Relaxed structures: PbTiO4

Biaxial strain was applied to PbTiO4 in the (001) plane. Positive strain is tensile. Indices refer to the conventional cell of the ordered crystal (Cmmm). On the tetragonal axes of the simpler crystal in which Ti and Pb aren't told apart, (001) is of the type {001}. The atoms and the rest of the lattice relaxed, so that the only stress is the imposed one.

PbTiO4 (Cmmm), -1.2% biaxial strain in the (001) plane, relaxed in LDA (VASP):
{"group": "Cmmm", "cell": {"a": 6.658, "b": 6.681, "c": 3.16}, "sites": [["O", "4h", 0.2127, 0, 0.5], ["O", "4i", 0, 0.3214, 0], ["Pb", "2a", 0, 0, 0], ["Ti", "2c", 0, 0.5, 0.5]]}

PbTiO4 (Cmmm), +1.2% biaxial strain in the (001) plane, relaxed in LDA (VASP):
{"group": "Cmmm", "cell": {"a": 6.82, "b": 6.843, "c": 3.104}, "sites": [["O", "4h", 0.2133, 0, 0.5], ["O", "4i", 0, 0.3219, 0], ["Pb", "2a", 0, 0, 0], ["Ti", "2c", 0, 0.5, 0.5]]}

PbTiO4 (Cmmm), +2.4% biaxial strain in the (001) plane, relaxed in LDA (VASP):
{"group": "Cmmm", "cell": {"a": 6.901, "b": 6.924, "c": 3.081}, "sites": [["O", "4h", 0.2132, 0, 0.5], ["O", "4i", 0, 0.3225, 0], ["Pb", "2a", 0, 0, 0], ["Ti", "2c", 0, 0.5, 0.5]]}

PbTiO4 (Cmmm), +2.4% biaxial strain in the (001) plane, other dimensions held, relaxed in LDA (VASP):
{"group": "Cmmm", "cell": {"a": 6.901, "b": 6.924, "c": 3.13}, "sites": [["O", "4h", 0.2126, 0, 0.5], ["O", "4i", 0, 0.3235, 0], ["Pb", "2a", 0, 0, 0], ["Ti", "2c", 0, 0.5, 0.5]]}
